Relaxed structures: MgAl2O4

The amount of Cu in MgAl2O4 was varied, by putting it in place of one Mg atom in cells of 56 and 28 atoms. In each cell the atoms and the lattice relaxed.

Cu substituting for Mg in MgAl2O4 (Fd-3m), 12.5% Cu, spin-polarized, relaxed in r2SCAN:
{"group": "P-43m", "cell": {"a": 8.084}, "sites": [["Al", "4e", 0.375, 0.375, 0.625], ["Al", "12i", 0.1247, 0.1247, 0.6246], ["Cu", "1a", 0, 0, 0], ["Mg", "3c", 0, 0.5, 0.5], ["Mg", "4e", 0.249, 0.249, 0.249], ["O", "4e", 0.1392, 0.1392, 0.8608], ["O", "4e", 0.3883, 0.3883, 0.3883], ["O", "12i", 0.1114, 0.1114, 0.3888], ["O", "12i", 0.1385, 0.3612, 0.6388]]}

Cu substituting for Mg in MgAl2O4 (Fd-3m), 12.5% Cu, spin-polarized, relaxed in PBEsol:
{"group": "P-43m", "cell": {"a": 8.104}, "sites": [["Al", "4e", 0.375, 0.375, 0.625], ["Al", "12i", 0.1246, 0.1246, 0.6247], ["Cu", "1a", 0, 0, 0], ["Mg", "3c", 0, 0.5, 0.5], ["Mg", "4e", 0.2489, 0.2489, 0.2489], ["O", "4e", 0.1387, 0.1387, 0.8613], ["O", "4e", 0.3882, 0.3882, 0.3882], ["O", "12i", 0.1114, 0.1114, 0.3889], ["O", "12i", 0.1383, 0.3611, 0.6389]]}

Cu substituting for Mg in MgAl2O4 (Fd-3m), 25% Cu, spin-polarized, relaxed in r2SCAN:
{"group": "P-4m2", "cell": {"a": 5.758, "c": 7.96}, "sites": [["Al", "4j", 0, 0.2491, 0.3742], ["Al", "4k", 0.251, 0.5, 0.1234], ["Cu", "1a", 0, 0, 0], ["Mg", "1c", 0.5, 0.5, 0.5], ["Mg", "2g", 0, 0.5, 0.7522], ["O", "4j", 0, 0.221, 0.6136], ["O", "4j", 0, 0.2826, 0.1328], ["O", "4k", 0.2201, 0.5, 0.3622], ["O", "4k", 0.2803, 0.5, 0.886]]}

Cu substituting for Mg in MgAl2O4 (Fd-3m), 25% Cu, spin-polarized, relaxed in PBEsol:
{"group": "P-4m2", "cell": {"a": 5.736, "c": 8.081}, "sites": [["Al", "4j", 0, 0.2494, 0.3751], ["Al", "4k", 0.2517, 0.5, 0.1241], ["Cu", "1a", 0, 0, 0], ["Mg", "1c", 0.5, 0.5, 0.5], ["Mg", "2g", 0, 0.5, 0.7523], ["O", "4j", 0, 0.2229, 0.6119], ["O", "4j", 0, 0.2796, 0.137], ["O", "4k", 0.2224, 0.5, 0.3611], ["O", "4k", 0.2784, 0.5, 0.8881]]}
